Relaxed structures: Cu2PBr

Hydrostatic pressure was applied to Cu2PBr. The atoms and the lattice relaxed at each pressure.

Cu2PBr (P-6m2), at 2 GPa, relaxed in PBE+D3(BJ) (GPAW):
{"group": "P-6m2", "cell": {"a": 3.905, "c": 17.507}, "sites": [["Br", "1c", "1/3", "2/3", 0], ["Br", "2g", 0, 0, 0.187], ["Cu", "1d", "1/3", "2/3", 0.5], ["Cu", "1e", "2/3", "1/3", 0], ["Cu", "2h", "1/3", "2/3", 0.1475], ["Cu", "2i", "2/3", "1/3", 0.3686], ["P", "1f", "2/3", "1/3", 0.5], ["P", "2g", 0, 0, 0.3562]]}

Cu2PBr (P-6m2), at 4 GPa, relaxed in PBE+D3(BJ) (GPAW):
{"group": "P-6m2", "cell": {"a": 3.881, "c": 17.155}, "sites": [["Br", "1c", "1/3", "2/3", 0], ["Br", "2g", 0, 0, 0.1881], ["Cu", "1d", "1/3", "2/3", 0.5], ["Cu", "1e", "2/3", "1/3", 0], ["Cu", "2h", "1/3", "2/3", 0.1475], ["Cu", "2i", "2/3", "1/3", 0.3667], ["P", "1f", "2/3", "1/3", 0.5], ["P", "2g", 0, 0, 0.3543]]}

Cu2PBr (P-6m2), at 6 GPa, relaxed in PBE+D3(BJ) (GPAW):
{"group": "P-6m2", "cell": {"a": 3.859, "c": 16.881}, "sites": [["Br", "1c", "1/3", "2/3", 0], ["Br", "2g", 0, 0, 0.1887], ["Cu", "1d", "1/3", "2/3", 0.5], ["Cu", "1e", "2/3", "1/3", 0], ["Cu", "2h", "1/3", "2/3", 0.1477], ["Cu", "2i", "2/3", "1/3", 0.3653], ["P", "1f", "2/3", "1/3", 0.5], ["P", "2g", 0, 0, 0.3531]]}
